Crystal record: Li2CoAlF7 (Imma)

The starting structure is that of Na2NiGaF7 (Imma), with Ni replaced by Co, Ga replaced by Al, and Na replaced by Li.

Method
VASP relaxed the atoms and the lattice in PBE+U, with PBE PAW potentials (Li_sv, F, Al, Co), a 520 eV cutoff, Gaussian smearing of 0.05 eV, U = 3.32 eV on Co d and 5×5×5 k-points along the computed cell's own vectors. r2SCAN was run once at that geometry, with no U, from the same starting spins. The spins are collinear and spin–orbit coupling is left out, so no moment has an orbital part. An atom's moment is the part within a sphere round it, so the atoms' moments needn't add up to the cell's. In a test, such moments on V to Ni lay typically 0.2 to 0.4 μB from measured ordered moments. In a test, a search of spin orders like the one below ended with antiparallel spins for three in four known antiferromagnets, and with parallel ones for seven in eight ferromagnets.

Computing times, on virtual CPUs of a shared server
Method | k-points | Work | Runs | Total CPU time
PBE+U (VASP) | 5×5×5 | 1 cell of 22 atoms, relaxed | 3 | 2.7 h
r2SCAN (VASP) | 5×5×5 | 1 cell of 22 atoms, fixed geometry | 1 | 1.7 h
A total includes any relaxation, mostly from another method's geometry, and further runs for band edges, spin states, other properties or references, whose cells and meshes can differ.

A machine-learned potential finds that the relaxed structure, once disturbed, distorts and gains about 50 meV per atom or more. The PBE+U formation energy is against the pure elements, each relaxed by the same method but with no U on Co. It includes the fitted corrections of Wang et al. (2021) that the Materials Project uses: −0.462 eV for each F and −1.638 eV for each Co. In a test on known compounds, such values lay typically 0.05 eV per atom from measured enthalpies, and over 0.18 in one case of ten. It doesn't show whether the crystal is stable against other compounds.

Results
Net spin moment of the 22-atom cell: PBE+U gives 6.00 μB, r2SCAN gives 6.00 μB
Formation energy: PBE+U gives −3.154 eV/atom
Volume: PBE+U gives 11.54 Å³ per atom

In PBE+U the state given has parallel spins, and a gap at the computed k-points. Its spins started with sizes of 4 μB on Co. The crystal was first relaxed from a start with parallel spins, and one other pattern of signs was then tried at that geometry. The first state is the one given. The other had antiparallel spins that cancel, and lay 18 meV per atom of Co above it. An order that wasn't tried may lie lower. The relaxation kept the symmetry of the atoms and their starting spins. Any distortions of under 0.02 Å were then averaged out.

Structure
The crystal is orthorhombic (Imma). Its 22-atom cell in extended XYZ format, in Å:
22
Lattice="-3.614 5.0939 3.4465 3.614 -5.0939 3.4465 3.614 5.0939 -3.4465" pbc="T T T"
Li -1.807 2.547 1.723
Li 0 0 0
Li 1.807 2.547 1.723
Li 0 5.094 0
F 3.614 -2.547 2.588
F 0 4.555 1.702
F 2.281 1.235 -0.223
F 1.333 1.235 3.669
F 0 0.539 1.702
F 1.333 -1.235 3.224
F 4.947 1.235 -0.223
F 2.281 6.329 0.223
F 0 7.641 0.859
F -1.333 3.859 3.669
F 3.614 0.539 1.744
F 1.333 3.859 3.669
F 2.281 3.859 -0.223
F 3.614 4.555 1.744
Al 3.614 0 0
Al 0 0 3.447
Co 1.807 2.547 -1.723
Co 1.807 -2.547 1.723

Spin moments in μB, in the same order of atoms:
PBE+U: 0.00 0.00 0.00 0.00 0.06 0.00 0.02 0.02 0.00 0.02 0.02 0.02 0.06 0.02 0.00 0.02 0.02 0.00 0.00 0.00 2.80 2.80
r2SCAN: 0.00 0.00 0.00 0.00 0.08 0.00 0.03 0.03 0.00 0.03 0.03 0.03 0.08 0.03 0.00 0.03 0.03 0.00 0.00 0.00 2.77 2.77